Relaxed structures: YRh4Si2

In YRh4Si2, one Si atom in 8 was replaced by As, In or Sb. All runs used one cell of 28 atoms, in which the atoms and the lattice relaxed.

YRh4Si2 (P42/mnm), relaxed in HSE06:
{"group": "P4_2/mnm", "cell": {"a": 7.588, "c": 3.693}, "sites": [["Rh", "8i", 0.0714, 0.3287, 0.5], ["Si", "4f", 0.2308, 0.7692, 0.5], ["Y", "2a", 0, 0, 0]]}

As substituting for Si in YRh4Si2 (P42/mnm), 1 in 8, relaxed in r2SCAN:
{"group": "Amm2", "cell": {"a": 7.485, "b": 10.771, "c": 10.746}, "sites": [["As", "2a", 0, 0, 0.2717], ["Rh", "4d", 0, 0.2003, 0.6287], ["Rh", "4d", 0, 0.2059, 0.3729], ["Rh", "4e", 0.5, 0.2007, 0.6286], ["Rh", "4e", 0.5, 0.201, 0.3721], ["Rh", "8f", 0.2506, 0.1276, 0.7988], ["Rh", "8f", 0.2534, 0.1293, 0.1995], ["Si", "2a", 0, 0, 0.7292], ["Si", "2b", 0.5, 0, 0.2709], ["Si", "2b", 0.5, 0, 0.7295], ["Si", "8f", 0.2503, 0.2298, 0.9997], ["Y", "2a", 0, 0, 0.9994], ["Y", "2b", 0.5, 0, 0.0001], ["Y", "4c", 0.2509, 0, 0.5012]]}

As substituting for Si in YRh4Si2 (P42/mnm), 1 in 8, relaxed in PBEsol:
{"group": "Amm2", "cell": {"a": 7.493, "b": 10.678, "c": 10.653}, "sites": [["As", "2a", 0, 0, 0.2725], ["Rh", "4d", 0, 0.2023, 0.6288], ["Rh", "4d", 0, 0.2073, 0.3724], ["Rh", "4e", 0.5, 0.2027, 0.6289], ["Rh", "4e", 0.5, 0.203, 0.3718], ["Rh", "8f", 0.2505, 0.1279, 0.7969], ["Rh", "8f", 0.2529, 0.1295, 0.2018], ["Si", "2a", 0, 0, 0.7283], ["Si", "2b", 0.5, 0, 0.2716], ["Si", "2b", 0.5, 0, 0.7287], ["Si", "8f", 0.2503, 0.2289, 0.9998], ["Y", "2a", 0, 0, 0.9995], ["Y", "2b", 0.5, 0, 0.0001], ["Y", "4c", 0.251, 0, 0.501]]}

As substituting for Si in YRh4Si2 (P42/mnm), 1 in 8, relaxed in HSE06:
{"group": "Amm2", "cell": {"a": 7.399, "b": 10.764, "c": 10.741}, "sites": [["As", "2a", 0, 0, 0.2704], ["Rh", "4d", 0, 0.1993, 0.6289], ["Rh", "4d", 0, 0.2041, 0.3731], ["Rh", "4e", 0.5, 0.1995, 0.6288], ["Rh", "4e", 0.5, 0.1998, 0.372], ["Rh", "8f", 0.2505, 0.1277, 0.8001], ["Rh", "8f", 0.2532, 0.1291, 0.198], ["Si", "2a", 0, 0, 0.7302], ["Si", "2b", 0.5, 0, 0.2697], ["Si", "2b", 0.5, 0, 0.7307], ["Si", "8f", 0.2504, 0.2311, 0.9998], ["Y", "2a", 0, 0, 0.9992], ["Y", "2b", 0.5, 0, 0.0002], ["Y", "4c", 0.2508, 0, 0.5011]]}

In substituting for Si in YRh4Si2 (P42/mnm), 1 in 8, relaxed in r2SCAN:
{"group": "Amm2", "cell": {"a": 7.566, "b": 10.82, "c": 10.773}, "sites": [["In", "2a", 0, 0, 0.278], ["Rh", "4d", 0, 0.2022, 0.6303], ["Rh", "4d", 0, 0.2201, 0.3736], ["Rh", "4e", 0.5, 0.1957, 0.6277], ["Rh", "4e", 0.5, 0.203, 0.3724], ["Rh", "8f", 0.2528, 0.1274, 0.796], ["Rh", "8f", 0.2637, 0.1339, 0.1973], ["Si", "2a", 0, 0, 0.7279], ["Si", "2b", 0.5, 0, 0.2733], ["Si", "2b", 0.5, 0, 0.731], ["Si", "8f", 0.2504, 0.2291, 0.9985], ["Y", "2a", 0, 0, 0.9961], ["Y", "2b", 0.5, 0, 0.0016], ["Y", "4c", 0.256, 0, 0.5086]]}

In substituting for Si in YRh4Si2 (P42/mnm), 1 in 8, relaxed in PBEsol:
{"group": "Amm2", "cell": {"a": 7.579, "b": 10.729, "c": 10.668}, "sites": [["In", "2a", 0, 0, 0.2802], ["Rh", "4d", 0, 0.2039, 0.6299], ["Rh", "4d", 0, 0.222, 0.3728], ["Rh", "4e", 0.5, 0.1983, 0.6281], ["Rh", "4e", 0.5, 0.2052, 0.3717], ["Rh", "8f", 0.2524, 0.1277, 0.7938], ["Rh", "8f", 0.2626, 0.1341, 0.1998], ["Si", "2a", 0, 0, 0.7269], ["Si", "2b", 0.5, 0, 0.2741], ["Si", "2b", 0.5, 0, 0.7306], ["Si", "8f", 0.2505, 0.2284, 0.9985], ["Y", "2a", 0, 0, 0.9966], ["Y", "2b", 0.5, 0, 0.0017], ["Y", "4c", 0.2568, 0, 0.5083]]}

In substituting for Si in YRh4Si2 (P42/mnm), 1 in 8, relaxed in HSE06:
{"group": "Amm2", "cell": {"a": 7.494, "b": 10.81, "c": 10.759}, "sites": [["In", "2a", 0, 0, 0.2778], ["Rh", "4d", 0, 0.2012, 0.6302], ["Rh", "4d", 0, 0.2202, 0.3732], ["Rh", "4e", 0.5, 0.1944, 0.6285], ["Rh", "4e", 0.5, 0.2018, 0.3723], ["Rh", "8f", 0.2531, 0.1277, 0.7962], ["Rh", "8f", 0.2637, 0.1343, 0.196], ["Si", "2a", 0, 0, 0.7294], ["Si", "2b", 0.5, 0, 0.2721], ["Si", "2b", 0.5, 0, 0.7324], ["Si", "8f", 0.2505, 0.2303, 0.9983], ["Y", "2a", 0, 0, 0.9966], ["Y", "2b", 0.5, 0, 0.0019], ["Y", "4c", 0.2566, 0, 0.5096]]}

Sb substituting for Si in YRh4Si2 (P42/mnm), 1 in 8, relaxed in r2SCAN:
{"group": "Amm2", "cell": {"a": 7.535, "b": 10.827, "c": 10.81}, "sites": [["Rh", "4d", 0, 0.2011, 0.6299], ["Rh", "4d", 0, 0.2143, 0.3754], ["Rh", "4e", 0.5, 0.1962, 0.6274], ["Rh", "4e", 0.5, 0.2023, 0.3726], ["Rh", "8f", 0.2518, 0.127, 0.7977], ["Rh", "8f", 0.2624, 0.1322, 0.1972], ["Sb", "2a", 0, 0, 0.2732], ["Si", "2a", 0, 0, 0.7267], ["Si", "2b", 0.5, 0, 0.273], ["Si", "2b", 0.5, 0, 0.732], ["Si", "8f", 0.2511, 0.2298, 0.9989], ["Y", "2a", 0, 0, 0.9921], ["Y", "2b", 0.5, 0, 0.0014], ["Y", "4c", 0.2557, 0, 0.5079]]}

Sb substituting for Si in YRh4Si2 (P42/mnm), 1 in 8, relaxed in PBEsol:
{"group": "Amm2", "cell": {"a": 7.542, "b": 10.737, "c": 10.709}, "sites": [["Rh", "4d", 0, 0.2029, 0.6298], ["Rh", "4d", 0, 0.2159, 0.3746], ["Rh", "4e", 0.5, 0.1983, 0.6278], ["Rh", "4e", 0.5, 0.2045, 0.3722], ["Rh", "8f", 0.2515, 0.1272, 0.7958], ["Rh", "8f", 0.2615, 0.1324, 0.1995], ["Sb", "2a", 0, 0, 0.2746], ["Si", "2a", 0, 0, 0.7258], ["Si", "2b", 0.5, 0, 0.2738], ["Si", "2b", 0.5, 0, 0.7314], ["Si", "8f", 0.251, 0.229, 0.999], ["Y", "2a", 0, 0, 0.9925], ["Y", "2b", 0.5, 0, 0.0014], ["Y", "4c", 0.2562, 0, 0.5075]]}

Sb substituting for Si in YRh4Si2 (P42/mnm), 1 in 8, relaxed in HSE06:
{"group": "Amm2", "cell": {"a": 7.444, "b": 10.825, "c": 10.807}, "sites": [["Rh", "4d", 0, 0.2002, 0.6302], ["Rh", "4d", 0, 0.2126, 0.3757], ["Rh", "4e", 0.5, 0.1945, 0.6274], ["Rh", "4e", 0.5, 0.2008, 0.3725], ["Rh", "8f", 0.2518, 0.1271, 0.799], ["Rh", "8f", 0.2624, 0.132, 0.1954], ["Sb", "2a", 0, 0, 0.2723], ["Si", "2a", 0, 0, 0.7279], ["Si", "2b", 0.5, 0, 0.2721], ["Si", "2b", 0.5, 0, 0.7331], ["Si", "8f", 0.2514, 0.2313, 0.9988], ["Y", "2a", 0, 0, 0.9921], ["Y", "2b", 0.5, 0, 0.0016], ["Y", "4c", 0.2557, 0, 0.5083]]}
